Relaxed structures: Ag

The outermost plane of Ag on both faces of a (111) film of Ag was replaced by Fe, Cu or Pd. The film has 4 atoms in its cell. They relaxed, at the in-plane lattice that an earlier step gave it.

A (111) film of Ag, about 9 Å thick, relaxed in PBEsol (GPAW):
4
Lattice="2.8644 0 0 -1.4322 2.4806 0 0 0 20.0176" pbc="T T F"
Ag 0 1.654 6.529
Ag 1.432 0.827 8.852
Ag 0 0 11.165
Ag 0 1.654 13.489

A (111) film of Ag, about 9 Å thick, with Fe for the outermost Ag, spin-polarized, relaxed in PBEsol (GPAW):
4
Lattice="2.8644 0 0 -1.4322 2.4806 0 0 0 19.9611" pbc="T T F"
Fe 0 1.654 6.659
Ag 1.432 0.827 8.806
Ag 0 0 11.155
Fe 0 1.654 13.302

A (111) film of Ag, about 9 Å thick, with Cu for the outermost Ag, relaxed in PBEsol (GPAW):
4
Lattice="2.8644 0 0 -1.4322 2.4806 0 0 0 19.9611" pbc="T T F"
Cu 0 1.654 6.755
Ag 1.432 0.827 8.817
Ag 0 0 11.144
Cu 0 1.654 13.206

A (111) film of Ag, about 9 Å thick, with Pd for the outermost Ag, relaxed in PBEsol (GPAW):
4
Lattice="2.8644 0 0 -1.4322 2.4806 0 0 0 19.9611" pbc="T T F"
Pd 0 1.654 6.607
Ag 1.432 0.827 8.819
Ag 0 0 11.143
Pd 0 1.654 13.354
